Relaxed structures: GaAl3P3As

A uniaxial stress strained GaAl3P3As along [0001]. Positive strain is tensile. Indices refer to the conventional cell of the ordered crystal (R3m). The atoms and the rest of the lattice relaxed, so that the only stress is the imposed one.

GaAl3P3As (R3m), relaxed in PBEsol (VASP):
{"group": "R3m", "cell": {"a": 3.899, "c": 38.224}, "sites": [["Al", "3a", 0, 0, 0.002], ["Al", "3a", 0, 0, 0.2479], ["Al", "3a", 0, 0, 0.7507], ["As", "3a", 0, 0, 0.3121], ["Ga", "3a", 0, 0, 0.4994], ["P", "3a", 0, 0, 0.0639], ["P", "3a", 0, 0, 0.5612], ["P", "3a", 0, 0, 0.8126]]}

GaAl3P3As (R3m), +1% uniaxial strain along [0001], relaxed in PBEsol (VASP):
{"group": "R3m", "cell": {"a": 3.891, "c": 38.607}, "sites": [["Al", "3a", 0, 0, 0.0021], ["Al", "3a", 0, 0, 0.2481], ["Al", "3a", 0, 0, 0.7509], ["As", "3a", 0, 0, 0.312], ["Ga", "3a", 0, 0, 0.4996], ["P", "3a", 0, 0, 0.0638], ["P", "3a", 0, 0, 0.5611], ["P", "3a", 0, 0, 0.8125]]}

GaAl3P3As (R3m), +2% uniaxial strain along [0001], relaxed in PBEsol (VASP):
{"group": "R3m", "cell": {"a": 3.883, "c": 38.989}, "sites": [["Al", "3a", 0, 0, 0.0022], ["Al", "3a", 0, 0, 0.2482], ["Al", "3a", 0, 0, 0.751], ["As", "3a", 0, 0, 0.3119], ["Ga", "3a", 0, 0, 0.4997], ["P", "3a", 0, 0, 0.0636], ["P", "3a", 0, 0, 0.5609], ["P", "3a", 0, 0, 0.8124]]}

GaAl3P3As (R3m), +3% uniaxial strain along [0001], relaxed in PBEsol (VASP):
{"group": "R3m", "cell": {"a": 3.876, "c": 39.371}, "sites": [["Al", "3a", 0, 0, 0.0023], ["Al", "3a", 0, 0, 0.2483], ["Al", "3a", 0, 0, 0.7512], ["As", "3a", 0, 0, 0.3118], ["Ga", "3a", 0, 0, 0.4998], ["P", "3a", 0, 0, 0.0635], ["P", "3a", 0, 0, 0.5608], ["P", "3a", 0, 0, 0.8123]]}

GaAl3P3As (R3m), +3% uniaxial strain along [0001], other dimensions held, relaxed in PBEsol (VASP):
{"group": "R3m", "cell": {"a": 3.899, "c": 39.371}, "sites": [["Al", "3a", 0, 0, 0.0022], ["Al", "3a", 0, 0, 0.2482], ["Al", "3a", 0, 0, 0.7511], ["As", "3a", 0, 0, 0.3119], ["Ga", "3a", 0, 0, 0.4998], ["P", "3a", 0, 0, 0.0636], ["P", "3a", 0, 0, 0.5609], ["P", "3a", 0, 0, 0.8124]]}
